Computed properties of In3AlGa3P2As5 (Cm)

This crystal was derived from In3Al4P2As5 (Cm; itself made from AlAs by substitution) by replacing 75% of the Al by Ga in an ordered pattern.

Structure relaxed by HSE06 in our DFT code. Relaxed separately: r2SCAN (our DFT code) and the machine-learned potential MACE-MPA-0.

Computing times, on virtual CPUs of a shared AMD EPYC server
Method | k-points | One run
HSE06 (our DFT code) | 4×4×2 | 2.1 min on 2 CPUs
r2SCAN (our DFT code) | 6×6×3 | 3.7 min on 1 CPU
r2SCAN+D3(BJ)-ATM (our DFT code) | 6×6×3 | 73 s on 2 CPUs
DD-RSH-CAM (our DFT code) | 4×4×2 | 2 min on 2 CPUs
MACE-MPA-0 | n/a | under 1 s on 1 CPU
One run is the wall time to compute the 14-atom cell from scratch, at fixed geometry with those k-points, plus any analysis of its bands, orbitals and charges, which differs between methods. One run of DD-RSH-CAM (our DFT code) leaves out the run for its permittivity. Semilocal runs correct the energies, forces and stresses of HSE06 (our DFT code) for a coarse k-mesh, and a single run's time leaves them out.

The formation energy's elemental references include orthorhombic P. The HSE06 k-mesh is coarse, which can put its gap about 0.05 eV off.

The crystal is monoclinic (Cm). Its primitive cell in extended XYZ format, in Å:
14
Lattice="0 -4.1005 0 -8.9556 2.0503 0.0066 3.7777 0 -9.3158" pbc="T T T"
Ga -8.894 -2.05 -0.045
Ga -3.28 -2.05 -1.293
Ga -4.254 -2.05 -5.387
Al -1.882 0 -7.921
P -0.111 0 -6.356
P -8.015 -2.05 -2.245
As 2.461 -2.05 -9.117
As -2.527 -2.05 -3.632
As -4.603 0 -0.837
As -3.276 -2.05 -7.672
As -5.597 0 -5.043
In 1.348 -2.05 -6.736
In -0.96 0 -3.951
In -6.556 0 -2.593

At 0 K, PBEsol in our DFT code finds no imaginary vibration at the zone centre.

Property | HSE06 | r2SCAN | MACE-MPA-0
Band gap (eV) | 1.26 | 0.92 | n/a
Formation energy (eV/atom) | −0.432 | −0.445 | −0.323
Volume per atom (Å³) | 24.43 | 24.35 | 25.26
Bulk modulus (GPa) | 69 | 69 | 63

In HSE06 the gap is direct. LDA in the program GPAW disagrees on the band gap, giving 0.26 eV. Local-orbital LDA in the program CP2K disagrees on the band gap, giving 0.42 eV.